Relaxed structures: As2O5

One point defect at a time was put into As2O5: O vacancy (site 1 of 3); O vacancy (site 3 of 3). The perfect cell has 28 atoms. Its lattice was held, and the atoms relaxed.

As2O5 (Fdd2), relaxed in PBEsol (Quantum ESPRESSO):
{"group": "Fdd2", "cell": {"a": 8.635, "b": 17.816, "c": 5.698}, "sites": [["As", "16b", 0.0914, 0.4262, 0.8992], ["O", "8a", 0, 0, 0.2404], ["O", "16b", 0.0541, 0.1453, 0.4], ["O", "16b", 0.0809, 0.1961, 0.9025]]}

A neutral O vacancy (site 1 of 3) in As2O5 (Fdd2), 28-atom cell, relaxed in PBEsol (Quantum ESPRESSO):
27
Lattice="0 0 -5.6978 8.6351 0 0 -4.3175 -8.9081 0" pbc="T T T"
O -2.181 -4.511 -5.634
As 0.796 -7.606 -5.155
O 3.598 -5.328 -5.157
O -0.465 -6.348 -5.124
O 0.689 -3.429 -5.134
O 4.828 -2.605 -5.079
As 3.556 -1.348 -5.084
O 4.404 -0.033 -4.21
O 1.802 -7.114 -3.774
O -2.988 -8.039 -3.738
As 2.956 -5.729 -3.712
As 1.346 -3.108 -3.674
O 2.678 -1.899 -3.661
O 2.095 -4.477 -2.793
As 7.673 -1.282 -2.352
As -3.581 -7.624 -2.27
O 3.895 -6.25 -2.304
O -0.687 -5.431 -2.288
O 5.11 -3.374 -2.286
O 0.435 -2.491 -2.322
O 4.207 -8.882 -1.388
O 1.421 -7.968 -0.921
O -2.609 -7.093 -0.882
As -1.377 -5.799 -0.857
As 5.754 -3.117 -0.804
O 7.039 -1.903 -0.759
O 2.882 -0.976 -0.823

A neutral O vacancy (site 3 of 3) in As2O5 (Fdd2), 28-atom cell, relaxed in PBEsol (Quantum ESPRESSO):
27
Lattice="0 0 -5.6978 8.6351 0 0 -4.3175 -8.9081 0" pbc="T T T"
O 6.296 -4.532 -5.674
O -0.452 -6.257 -5.226
As 0.751 -7.58 -5.116
O 5.018 -2.35 -5.129
As 3.519 -1.361 -5.086
O 3.526 -5.284 -4.999
O 0.754 -3.556 -5.025
O -0.163 -8.826 -4.238
O -2.997 -7.87 -3.91
O 1.601 -7.012 -3.665
O 7.167 -1.095 -3.702
As 2.835 -5.703 -3.582
O 2.714 -1.951 -3.626
As 1.285 -3.075 -3.548
O 2.055 -4.428 -2.604
As -3.555 -7.596 -2.401
As -0.561 -1.497 -2.399
O -0.742 -5.118 -2.297
O 4.959 -3.305 -2.273
O 3.796 -6.36 -2.221
O 0.136 -0.098 -1.502
O -2.485 -7.115 -1.062
As -1.397 -5.706 -0.916
As 5.755 -3.078 -0.869
O 7.308 -2.166 -0.93
O 1.488 -8.031 -0.804
O 2.738 -1.184 -0.81
